Relaxed structures: HfPt3Se5Te3

In HfPt3Se5Te3, one Te atom in 9 (site 2 of 3) was replaced by S or As. All runs used one cell of 36 atoms, in which the atoms and the lattice relaxed.

S substituting for Te (site 2 of 3) in HfPt3Se5Te3 (P3m1), 1 in 9, relaxed in r2SCAN+D3(BJ):
{"group": "P31m", "cell": {"a": 6.592, "c": 22.46}, "sites": [["Hf", "3c", 0, 0.6762, 0.2553], ["Pt", "3c", 0, 0.6663, 0.5197], ["Pt", "3c", 0, 0.6667, 0.7418], ["Pt", "3c", 0, 0.6667, 0.9843], ["S", "1a", 0, 0, 0.3145], ["Se", "1a", 0, 0, 0.0408], ["Se", "1a", 0, 0, 0.575], ["Se", "2b", "1/3", "2/3", 0.0406], ["Se", "2b", "1/3", "2/3", 0.5754], ["Se", "3c", 0, 0.3314, 0.4634], ["Se", "3c", 0, 0.3333, 0.6837], ["Se", "3c", 0, 0.3334, 0.9286], ["Te", "1a", 0, 0, 0.8055], ["Te", "2b", "1/3", "2/3", 0.335], ["Te", "2b", "1/3", "2/3", 0.8057], ["Te", "3c", 0, 0.3386, 0.1735]]}

S substituting for Te (site 2 of 3) in HfPt3Se5Te3 (P3m1), 1 in 9, relaxed in rVV10:
{"group": "P31m", "cell": {"a": 6.735, "c": 22.401}, "sites": [["Hf", "3c", 0, 0.6775, 0.2551], ["Pt", "3c", 0, 0.6662, 0.5178], ["Pt", "3c", 0, 0.6666, 0.7428], ["Pt", "3c", 0, 0.6667, 0.9855], ["S", "1a", 0, 0, 0.3147], ["Se", "1a", 0, 0, 0.0434], ["Se", "1a", 0, 0, 0.5745], ["Se", "2b", "1/3", "2/3", 0.0432], ["Se", "2b", "1/3", "2/3", 0.5751], ["Se", "3c", 0, 0.3311, 0.4602], ["Se", "3c", 0, 0.3333, 0.6833], ["Se", "3c", 0, 0.3334, 0.9283], ["Te", "1a", 0, 0, 0.808], ["Te", "2b", "1/3", "2/3", 0.3355], ["Te", "2b", "1/3", "2/3", 0.8082], ["Te", "3c", 0, 0.3392, 0.1723]]}

As substituting for Te (site 2 of 3) in HfPt3Se5Te3 (P3m1), 1 in 9, relaxed in r2SCAN+D3(BJ):
{"group": "P31m", "cell": {"a": 6.607, "c": 22.049}, "sites": [["As", "1a", 0, 0, 0.6757], ["Hf", "3c", 0, 0.3203, 0.7449], ["Pt", "3c", 0, 0.3332, 0.0141], ["Pt", "3c", 0, 0.3333, 0.2575], ["Pt", "3c", 0, 0.3337, 0.4829], ["Se", "1a", 0, 0, 0.4267], ["Se", "1a", 0, 0, 0.9568], ["Se", "2b", "1/3", "2/3", 0.4265], ["Se", "2b", "1/3", "2/3", 0.957], ["Se", "3c", 0, 0.6666, 0.0706], ["Se", "3c", 0, 0.6667, 0.3164], ["Se", "3c", 0, 0.6687, 0.54], ["Te", "1a", 0, 0, 0.193], ["Te", "2b", "1/3", "2/3", 0.1929], ["Te", "2b", "1/3", "2/3", 0.6652], ["Te", "3c", 0, 0.6598, 0.8285]]}

As substituting for Te (site 2 of 3) in HfPt3Se5Te3 (P3m1), 1 in 9, relaxed in rVV10:
{"group": "P31m", "cell": {"a": 6.749, "c": 22.167}, "sites": [["As", "1a", 0, 0, 0.6746], ["Hf", "3c", 0, 0.319, 0.7446], ["Pt", "3c", 0, 0.3332, 0.0134], ["Pt", "3c", 0, 0.3334, 0.2572], ["Pt", "3c", 0, 0.3338, 0.4843], ["Se", "1a", 0, 0, 0.427], ["Se", "1a", 0, 0, 0.955], ["Se", "2b", "1/3", "2/3", 0.4267], ["Se", "2b", "1/3", "2/3", 0.9552], ["Se", "3c", 0, 0.6666, 0.0709], ["Se", "3c", 0, 0.6667, 0.3172], ["Se", "3c", 0, 0.6689, 0.5423], ["Te", "1a", 0, 0, 0.1916], ["Te", "2b", "1/3", "2/3", 0.1915], ["Te", "2b", "1/3", "2/3", 0.6649], ["Te", "3c", 0, 0.6595, 0.8285]]}

As substituting for Te (site 2 of 3) in HfPt3Se5Te3 (P3m1), 1 in 9, relaxed in r2SCAN+rVV10:
{"group": "P31m", "cell": {"a": 6.611, "c": 22.13}, "sites": [["As", "1a", 0, 0, 0.3247], ["Hf", "3c", 0, 0.6797, 0.2556], ["Pt", "3c", 0, 0.6662, 0.5167], ["Pt", "3c", 0, 0.6666, 0.7421], ["Pt", "3c", 0, 0.6668, 0.9861], ["Se", "1a", 0, 0, 0.0434], ["Se", "1a", 0, 0, 0.5727], ["Se", "2b", "1/3", "2/3", 0.0432], ["Se", "2b", "1/3", "2/3", 0.573], ["Se", "3c", 0, 0.3313, 0.4597], ["Se", "3c", 0, 0.3333, 0.6833], ["Se", "3c", 0, 0.3334, 0.9298], ["Te", "1a", 0, 0, 0.8066], ["Te", "2b", "1/3", "2/3", 0.3351], ["Te", "2b", "1/3", "2/3", 0.8066], ["Te", "3c", 0, 0.3401, 0.1722]]}
